Relaxed structures: SiGe

The amount of Al in strained SiGe was varied, by putting it in place of one Si atom in cells of 28, 16 and 8 atoms. In each cell the atoms and the lattice normal to the strained plane relaxed.

SiGe (R-3m), under -1% of biaxial strain in the (0001) plane ({111} on the underlying cubic axes), relaxed in PBEsol (VASP):
{"group": "R-3m", "cell": {"a": 3.893, "c": 19.228}, "sites": [["Ge", "6c", 0, 0, 0.0638], ["Si", "6c", 0, 0, 0.439]]}

Al substituting for Si in SiGe (R-3m), under -1% of biaxial strain in the (0001) plane ({111} on the underlying cubic axes), 7.14% Al, relaxed in PBEsol (VASP):
{"group": "R3", "cell": {"a": 10.3, "c": 19.388}, "sites": [["Al", "3a", 0, 0, 0.1316], ["Ge", "3a", 0, 0, 0.5079], ["Ge", "3a", 0, 0, 0.6353], ["Ge", "9b", 0.0489, 0.2408, 0.302], ["Ge", "9b", 0.0491, 0.2424, 0.1761], ["Ge", "9b", 0.1399, 0.7122, 0.5073], ["Ge", "9b", 0.1426, 0.7143, 0.6335], ["Si", "3a", 0, 0, 0.0073], ["Si", "9b", 0.0452, 0.2375, 0.7998], ["Si", "9b", 0.0491, 0.2386, 0.6787], ["Si", "9b", 0.1436, 0.7152, 0.0103], ["Si", "9b", 0.1443, 0.7151, 0.1316]]}

Al substituting for Si in SiGe (R-3m), under -1% of biaxial strain in the (0001) plane ({111} on the underlying cubic axes), 12.5% Al, relaxed in PBEsol (VASP):
{"group": "R3m", "cell": {"a": 7.786, "c": 19.387}, "sites": [["Al", "3a", 0, 0, 0.9397], ["Ge", "3a", 0, 0, 0.4365], ["Ge", "3a", 0, 0, 0.5639], ["Ge", "9b", 0.1672, 0.3344, 0.7702], ["Ge", "9b", 0.1678, 0.3356, 0.8963], ["Si", "3a", 0, 0, 0.0633], ["Si", "9b", 0.0027, 0.5013, 0.9385], ["Si", "9b", 0.1667, 0.3335, 0.3939]]}

Al substituting for Si in SiGe (R-3m), under -1% of biaxial strain in the (0001) plane ({111} on the underlying cubic axes), 25% Al, relaxed in PBEsol (VASP):
8
Lattice="-3.8931 0 0 -1.9466 3.3715 0 -1.9466 1.1238 -13.2216" pbc="T T T"
Ge -1.947 1.124 -12.134
Al -5.84 3.372 -11.061
Si -5.84 3.372 -8.605
Ge -3.893 2.248 -7.775
Ge -3.893 2.248 -5.32
Si -1.947 1.124 -4.502
Si -1.947 1.124 -2.158
Ge -5.84 3.372 -1.331
